Orthorhombic Na8SSe3 from first principles

Na8SSe3 was modelled from Na8STe3 (Pmmm; itself made from Na4SSe by substitution) by replacing Te by Se.

Method
PBEsol: plane-wave DFT (VASP), gave the structure
HSE06: hybrid DFT (VASP), at the PBEsol geometry
PET-OMAD-S+D3(BJ): machine-learned potential, relaxed for itself
r2SCAN: meta-GGA DFT (GPAW), at the PBEsol geometry

The formation energy's elemental references include the S8 molecule.

Structure
Orthorhombic, Pmmm (No. 47), with a = 4.734 Å, b = 6.696 Å, c = 9.465 Å
Na 4u (0, 0.246, 0.256), 2o (1/2, 0.252, 0), 2p (1/2, 0.241, 1/2)
S 1c (0, 0, 1/2)
Se 1a (0, 0, 0), 2t (1/2, 1/2, 0.253)

Properties
Property | Method and value
Band gap (eV) | PBEsol gives 2.04, HSE06 gives 3.09, r2SCAN gives 2.71
Formation energy (eV/atom) | PBEsol gives −1.044, PET-OMAD-S+D3(BJ) gives −1.092
Volume per atom (Å³) | PBEsol gives 25.00, PET-OMAD-S+D3(BJ) gives 23.73
Mean static permittivity | PBEsol gives 7.1
Bulk modulus (GPa) | PBEsol gives 27, PET-OMAD-S+D3(BJ) gives 30
Harmonic-mean electron mass (m_e) | PBEsol gives 0.238, r2SCAN gives 0.273
Harmonic-mean hole mass (m_e) | r2SCAN gives 1.58
Mean electronic permittivity | PBEsol gives 3.87

In PBEsol the gap is nearly direct; the valence edge is mainly Se p; the conduction edge is mainly Na s and Se s.

Stability
At 0 K, PBEsol finds no imaginary vibration at the zone centre.

Computing times, on virtual CPUs of a shared server
Method | k-points | One run
PBEsol (VASP) | 5×3×3 | not given
r2SCAN (GPAW) | 5×3×3 | 3.4 min on 2 CPUs
HSE06 (VASP) | 3×2×1 | not given
PET-OMAD-S+D3(BJ) | n/a | under 1 s on 1 CPU
One run is the wall time to compute the 12-atom cell from scratch, at fixed geometry with those k-points, plus any analysis of its bands, orbitals and charges, which differs between methods.